Relaxed structures: RhCo3

In RhCo3 at 20 GPa, every Rh atom was replaced by Al, Cu or Ru. Each began in the structure of RhCo3, and the atoms and the lattice relaxed at 20 GPa within its symmetry.

AlCo3 (P-6m2), at 20 GPa, spin-polarized, relaxed in PBEsol (VASP):
{"group": "P-6m2", "cell": {"a": 2.492, "c": 7.567}, "sites": [["Al", "1b", 0, 0, 0.5], ["Co", "1a", 0, 0, 0], ["Co", "2h", "1/3", "2/3", 0.2464]]}

CuCo3 (P-6m2), at 20 GPa, spin-polarized, relaxed in PBEsol (VASP):
{"group": "P-6m2", "cell": {"a": 2.401, "c": 7.847}, "sites": [["Co", "1a", 0, 0, 0], ["Co", "2h", "1/3", "2/3", 0.2425], ["Cu", "1b", 0, 0, 0.5]]}

RuCo3 (P-6m2), at 20 GPa, spin-polarized, relaxed in PBEsol (VASP):
{"group": "P-6m2", "cell": {"a": 2.5, "c": 7.756}, "sites": [["Co", "1a", 0, 0, 0], ["Co", "2i", "2/3", "1/3", 0.2416], ["Ru", "1b", 0, 0, 0.5]]}
